Trigonal ScAl2SiNO from first principles

This crystal was derived from ScAl2CNO (R-3m) by replacing C by Si.

How was it computed?
The geometry is from r2SCAN (VASP, 520 eV cutoff) under symmetry constraints. Values from the machine-learned potential MACE-MPA-0 follow a separate relaxation.

Computing times, on virtual CPUs of a shared Intel Xeon server
Method | k-points | One run
r2SCAN (VASP) | 10×10×10 | 3.6 min on 8 CPUs
TASK (VASP) | 10×10×10 | 13 min on 2 CPUs
MS2 (VASP) | 10×10×10 | 69 min on 2 CPUs
HSE06 (VASP) | 6×6×6 | 69 min on 16 CPUs
MACE-MPA-0 | n/a | under 1 s on 1 CPU
One run is the wall time to compute the 12-atom cell from scratch, at fixed geometry with those k-points, plus any analysis of its bands, orbitals and charges, which differs between methods.

An atom moved by 1.1 Å as the cell relaxed, so its bonds may not be those that it was built with. The cell's proportions changed by 27% as it relaxed. A machine-learned potential finds that this structure, once disturbed, distorts and gains at least 39 meV per atom. The density of states is a broadened average over interpolated bands, and can be 20% or more from the value at the Fermi level itself.

What does the calculation predict?
Property | r2SCAN | MACE-MPA-0
Formation energy (eV/atom) | −1.440 | −1.418
Volume per atom (Å³) | 13.52 | 13.90
Bulk modulus (GPa) | n/a | 106
Density of states within 0.4 eV of E_F (states/eV per atom) | 0.46 | n/a

It has no band gap in r2SCAN, and the states at the Fermi level are mainly Sc d.

What is known of its stability?
At 0 K, MACE-MPA-0 finds it unstable, with imaginary vibration in a supercell of 48 atoms (down to 87i cm⁻¹).

Where are the atoms?
The crystal is trigonal (R-3m). Its primitive cell in extended XYZ format, in Å:
12
Lattice="-1.606 2.7816 0 1.606 2.7816 0 -1.606 -0.9272 -18.1559" pbc="T T T"
Si 0 1.854 -6.979
Si -1.606 2.782 -11.177
N 0 1.854 -14.756
N -1.606 2.782 -3.4
O 0 1.854 -1.102
O -1.606 2.782 -17.054
Al 0 1.854 -12.824
Al -1.606 2.782 -5.332
Al 0 1.854 -2.906
Al -1.606 2.782 -15.25
Sc 0 0 0
Sc -1.606 0.927 -9.078